Ti2CoAl2 (R3m)

The starting structure is that of Al (Fm-3m), with 2/5 of the Al replaced by Ti and 1/5 of the Al replaced by Co in one ordered arrangement.

Method
Structure relaxed by PBEsol in the program Quantum ESPRESSO. Also run on that structure: r2SCAN (VASP). Relaxed separately: the machine-learned potential SevenNet-0.

Computing times, on virtual CPUs of a shared Intel Xeon server
Method | k-points | One run
PBEsol (Quantum ESPRESSO) | 14×14×14 | 4.3 min on 16 CPUs
r2SCAN (VASP) | 14×14×14 | not given
RPA@PBEsol (VASP) | n/a | not given
SevenNet-0 | n/a | under 1 s on 1 CPU
One run is the wall time to compute the 5-atom cell from scratch, at fixed geometry with those k-points, plus any analysis of its bands, orbitals and charges, which differs between methods. The RPA's time for a cell covers about twenty starts of its program, on the primitive cell and several k-meshes, which count as one run.

The density of states is a broadened average over interpolated bands, and can be 20% or more from the value at the Fermi level itself. The spins were started parallel, and another order may lie lower.

Structure
The crystal is trigonal (R3m). Its primitive cell in fractional coordinates:
a, b, c = 2.833, 2.833, 10.808 Å; α, β, γ = 97.53°, 97.53°, 60°
Al 0.6091 0.6091 0.8274
Al 0.2023 0.2023 0.6069
Ti 0.7965 0.7965 0.3895
Ti 0.3915 0.3915 0.1744
Co 0.0006 0.0006 0.0019

Properties
Property | PBEsol | SevenNet-0 | r2SCAN
Formation energy (eV/atom) | −0.096 | −0.289 | n/a
Spin moment per atom (μB) | 0.07 | n/a | 0.13
Volume per atom (Å³) | 14.86 | 15.37 | n/a
Bulk modulus (GPa) | n/a | 136 | n/a
Density of states at E_F (states/eV per atom) | 0.93 | n/a | 0.76

It has no band gap in PBEsol, and the states at the Fermi level are mainly Ti d and Co d. The force field EAM disagrees on the bulk modulus, giving 90 GPa. r2SCAN-L in the program VASP has no result, as it failed a test of convergence.

Stability
At 0 K, SevenNet-0 finds it unstable, with imaginary vibration in a supercell of 80 atoms (down to 56i cm⁻¹). The RPA's numerical error is about 5 meV per atom in a crystal with a clear gap and 15 in one without (40 in a magnetic metal), or at times three times that, so it doesn't resolve smaller differences. Its formation energies count from magnetic elements whose own energies can be 0.1 to 0.2 eV per atom off. In RPA@PBEsol (VASP), at the PBEsol geometry and so with some strain energy, this crystal's formation energy from the elements is −0.067 eV/atom.